Crystal record: Rh2ZnB (Cmcm)

The starting structure is a calculated one from the Open Quantum Materials Database.

Our DFT code relaxed the cell in r2SCAN, with our DFT code's soft PAW datasets, plane waves to 500 eV, Gaussian smearing of 0.1 eV. A copy was also relaxed with the hybrid HSE06 (our DFT code), PBEsol (our DFT code) and the machine-learned potential PET-OMAD-S.

Computing times, on virtual CPUs of a shared AMD EPYC server
Method | k-points | One run
r2SCAN (our DFT code) | 14×7×14 | 2 min on 1 CPU
PBEsol (our DFT code) | 14×7×14 | 1.7 min on 1 CPU
r2SCAN+D3(BJ) (our DFT code) | 14×7×14 | 60 s on 1 CPU
HSE06 (our DFT code) | 11×6×11 | 47 s on 8 CPUs
HSE12 (our DFT code) | 11×6×11 | 49 s on 8 CPUs
PET-OMAD-S | n/a | under 1 s on 1 CPU
One run is the wall time to compute the 8-atom cell from scratch, at fixed geometry with those k-points, plus any analysis of its bands, orbitals and charges, which differs between methods.

HSE06 tends to make a metal's bands too wide and its moments too large, so a GGA is often nearer to measurement. The density of states is a broadened average over interpolated bands, and can be 20% or more from the value at the Fermi level itself.

Orthorhombic, Cmcm (No. 63), with a = 2.904 Å, b = 11.478 Å, c = 5.674 Å
B 4c (0, 0.7131, 1/4)
Zn 4c (0, 0.4981, 1/4)
Rh 8f (0, 0.1455, 0.500)

At 0 K, PBEsol finds no imaginary vibration at the zone centre.

Formation energy (eV/atom): r2SCAN gives −0.479, HSE06 gives −0.599, PBEsol gives −0.450, PET-OMAD-S gives −0.476
Volume per atom (Å³): r2SCAN gives 11.82, HSE06 gives 11.77, PBEsol gives 11.67, PET-OMAD-S gives 11.65
Bulk modulus (GPa): r2SCAN gives 224, PBEsol gives 230, PET-OMAD-S gives 212
Density of states at E_F (states/eV per atom): r2SCAN gives 0.34, HSE06 gives 0.24, PBEsol gives 0.36
Shear modulus (GPa): r2SCAN gives 91, PBEsol gives 89, PET-OMAD-S gives 88
Debye temperature from elasticity (K): r2SCAN gives 445, PBEsol gives 439, PET-OMAD-S gives 435
Highest phonon at Γ (cm⁻¹): PBEsol gives 626, PET-OMAD-S gives 618

It has no band gap in r2SCAN, and the states at the Fermi level are mainly Rh d. It has none in HSE06 or HSE12 either. VdW-DF2 in the program VASP disagrees on the volume per atom, giving 13.14 Å³.